Relaxed structures: RbTi5Se8

One point defect at a time was put into RbTi5Se8: Ti vacancy (site 3 of 3); Ti interstitial. The perfect cell has 28 atoms. Its lattice was held, and the atoms relaxed.

A neutral Ti vacancy (site 3 of 3) in RbTi5Se8 (C2/m), 28-atom cell, relaxed in r2SCAN:
27
Lattice="0 7.2688 0 2.2936 0 -8.8928 -9.5051 -1.8172 0.0618" pbc="T T T"
Rb -7.151 1.823 -8.819
Se -0.858 1.816 -8.837
Se -0.779 5.452 -8.765
Ti -2.008 -0.078 -7.547
Ti -1.995 3.711 -7.545
Se -6.289 -0.005 -5.925
Se 0.105 0.018 -5.949
Se -3.084 1.817 -5.938
Se -6.289 3.642 -5.925
Se 0.116 3.614 -5.917
Se -3.123 5.448 -5.915
Ti -1.948 0.018 -4.421
Ti -5.264 1.814 -4.414
Ti 1.117 1.772 -4.425
Ti -1.943 3.61 -4.417
Ti -5.334 5.465 -4.404
Ti 1.144 5.501 -4.442
Se -4.136 0.006 -2.961
Se -4.136 3.626 -2.968
Se -7.329 1.824 -2.896
Se -0.952 1.812 -2.881
Se -7.305 5.448 -2.88
Se -0.948 5.452 -2.912
Ti -5.273 1.818 -1.268
Se -6.337 0.003 -0.002
Se -6.327 3.635 0.002
Rb -9.432 5.444 0.032

A neutral Ti vacancy (site 3 of 3) in RbTi5Se8 (C2/m), 28-atom cell, relaxed in PBEsol (doubtful: it relaxed to a cell whose proportions differ from the given one's by over 8%):
27
Lattice="0 7.0765 0.0001 2.2295 -0.0001 -8.8584 -9.2691 -1.7692 0.0539" pbc="T T T"
Rb -6.969 1.774 -8.789
Se -0.781 1.769 -8.838
Se -0.718 5.307 -8.765
Ti -1.966 -0.064 -7.539
Ti -1.952 3.601 -7.534
Se 0.108 0.018 -5.96
Se -3.038 1.768 -5.951
Se -6.129 0 -5.929
Se -6.127 3.539 -5.927
Se 0.12 3.52 -5.931
Se -3.077 5.306 -5.932
Ti -1.897 0.014 -4.412
Ti 1.096 1.73 -4.4
Ti -5.138 1.764 -4.385
Ti -1.903 3.521 -4.411
Ti -5.204 5.316 -4.379
Ti 1.105 5.35 -4.423
Se -4.019 -0.008 -2.906
Se -0.948 1.766 -2.852
Se -4.02 3.544 -2.911
Se -0.941 5.308 -2.871
Se -7.166 1.776 -2.847
Se -7.126 5.302 -2.827
Ti -5.135 1.77 -1.26
Se -6.221 -0.038 -0.015
Se -6.212 3.577 -0.006
Rb -9.224 5.302 0.034

A neutral Ti interstitial in RbTi5Se8 (C2/m), 28-atom cell, relaxed in r2SCAN:
29
Lattice="0 7.2688 0 2.2936 0 -8.8928 -9.5051 -1.8172 0.0618" pbc="T T T"
Rb 2.18 3.643 -8.87
Se -0.935 1.827 -8.78
Ti -2.13 -0.107 -7.488
Ti -2.129 3.731 -7.468
Ti -4.663 5.454 -7.346
Se -6.228 -0.055 -6.066
Se -6.226 3.69 -6.051
Se 0.142 -0.001 -6.024
Se 0.157 3.636 -6.01
Se -3.05 1.811 -5.815
Se -2.921 5.458 -5.677
Ti -8.298 -0.033 -4.454
Ti -5.392 1.806 -4.463
Ti -1.685 3.52 -4.356
Ti -8.305 3.671 -4.429
Ti -5.435 5.461 -4.353
Ti -1.672 0.119 -4.341
Se -4.14 0.017 -2.956
Se -4.145 3.618 -2.964
Se -7.34 1.82 -2.937
Se -0.865 5.442 -2.881
Se -0.806 1.839 -2.785
Se -7.384 5.455 -2.836
Ti -5.248 1.821 -1.294
Ti -5.265 5.447 -1.286
Rb -0.447 -0.009 -0.136
Se -6.516 0.04 -0.035
Se -6.517 3.592 -0.024
Se -3.166 5.428 0.015

A neutral Ti interstitial in RbTi5Se8 (C2/m), 28-atom cell, relaxed in PBEsol (doubtful: it relaxed to a cell whose proportions differ from the given one's by over 8%):
29
Lattice="0 7.0765 0.0001 2.2295 -0.0001 -8.8584 -9.2691 -1.7692 0.0539" pbc="T T T"
Se -0.852 1.78 -8.768
Rb 2.124 3.542 -8.824
Ti -2.076 -0.098 -7.492
Ti -2.081 3.631 -7.474
Ti -4.6 5.308 -7.317
Se -6.091 -0.039 -6.052
Se 0.15 -0.004 -6.053
Se 0.157 3.543 -6.031
Se -6.089 3.579 -6.038
Se -3.001 1.762 -5.815
Se -2.858 5.315 -5.675
Ti -8.115 -0.033 -4.437
Ti -5.288 1.761 -4.423
Ti -1.633 3.428 -4.353
Ti -8.119 3.576 -4.412
Ti -1.614 0.113 -4.341
Ti -5.331 5.316 -4.34
Se -4.012 0.01 -2.936
Se -7.19 1.771 -2.873
Se -4.018 3.529 -2.943
Se -7.22 5.311 -2.782
Se -0.867 5.295 -2.84
Se -0.804 1.792 -2.743
Ti -5.105 1.77 -1.288
Ti -5.118 5.306 -1.262
Rb -0.368 -0.012 -0.166
Se -6.397 0.054 -0.034
Se -6.399 3.482 -0.028
Se -3.022 5.284 -0.013
